Relaxed structures: ReO3

Hydrostatic pressure was applied to ReO3. The atoms and the lattice relaxed at each pressure.

ReO3 (Pm-3m), relaxed in revPBE (GPAW):
{"group": "Pm-3m", "cell": {"a": 3.786}, "sites": [["O", "3d", 0, 0, 0.5], ["Re", "1a", 0, 0, 0]]}

ReO3 (Pm-3m), at 5 GPa, relaxed in revPBE (GPAW):
{"group": "Pm-3m", "cell": {"a": 3.76}, "sites": [["O", "3d", 0, 0, 0.5], ["Re", "1a", 0, 0, 0]]}

ReO3 (Pm-3m), at 10 GPa, relaxed in revPBE (GPAW):
{"group": "Pm-3m", "cell": {"a": 3.736}, "sites": [["O", "3d", 0, 0, 0.5], ["Re", "1a", 0, 0, 0]]}

ReO3 (Pm-3m), at 15 GPa, relaxed in revPBE (GPAW):
{"group": "Pm-3m", "cell": {"a": 3.714}, "sites": [["O", "3d", 0, 0, 0.5], ["Re", "1a", 0, 0, 0]]}

ReO3 (Pm-3m), at 20 GPa, relaxed in PBEsol (VASP):
{"group": "Pm-3m", "cell": {"a": 3.684}, "sites": [["O", "3d", 0, 0, 0.5], ["Re", "1a", 0, 0, 0]]}

ReO3 (Pm-3m), at 20 GPa, relaxed in revPBE (GPAW):
{"group": "Pm-3m", "cell": {"a": 3.694}, "sites": [["O", "3d", 0, 0, 0.5], ["Re", "1a", 0, 0, 0]]}

ReO3 (Pm-3m), at 20 GPa, relaxed in r2SCAN (VASP):
{"group": "Pm-3m", "cell": {"a": 3.682}, "sites": [["O", "3d", 0, 0, 0.5], ["Re", "1a", 0, 0, 0]]}
